Orthorhombic PdSiSe from first principles

This crystal was built from PtSiS (Pca21) by replacing Pt by Pd, then replacing S by Se.

How was it computed?
Structure relaxed by r2SCAN in the program VASP. Also run on that structure: the hybrid HSE06 (VASP). Relaxed separately: PBEsol (VASP) and the machine-learned potential PET-MAD-S 1.6.

Computing times, on virtual CPUs of a shared AMD EPYC server
Method | k-points | One run
r2SCAN (VASP) | 6×6×6 | 4.3 min on 4 CPUs
PBEsol (VASP) | 6×6×6 | 3.4 min on 2 CPUs
SCAN (VASP) | 6×6×6 | 5.2 min on 4 CPUs
HSE06 (VASP) | 3×3×3 | 4.9 min on 16 CPUs
HSE12 (VASP) | 3×3×3 | 5.6 min on 16 CPUs
PET-MAD-S 1.6 | n/a | under 1 s on 1 CPU
One run is the wall time to compute the 12-atom cell from scratch, at fixed geometry with those k-points, plus any analysis of its bands, orbitals and charges, which differs between methods.

Where are the atoms?
data_PdSiSe
_symmetry_space_group_name_H-M 'Pca21'
_symmetry_Int_Tables_number 29
_cell_length_a 5.961
_cell_length_b 6.101
_cell_length_c 5.9
_cell_angle_alpha 90
_cell_angle_beta 90
_cell_angle_gamma 90
loop_
_atom_site_label
_atom_site_fract_x
_atom_site_fract_y
_atom_site_fract_z
Si1 0.109 0.1249 0.386
Se1 0.1157 0.6405 0.106
Pd1 0.0181 0.2307 0.0008

What does the calculation predict?
Property | r2SCAN | HSE06 | PBEsol | PET-MAD-S 1.6
Band gap (eV) | 0.24 | 0.39 | 0.13 | n/a
Formation energy (eV/atom) | −0.471 | n/a | −0.503 | −0.438
Volume per atom (Å³) | 17.88 | n/a | 17.38 | 17.99
Bulk modulus (GPa) | 115 | n/a | 126 | 110
Shear modulus (GPa) | 61 | n/a | 60 | 57
Debye temperature from elasticity (K) | 386 | n/a | 383 | 372
Highest TO phonon at Γ (cm⁻¹) | n/a | n/a | 379 | 364

What is known of its stability?
At 0 K, PBEsol finds no imaginary vibration at the zone centre.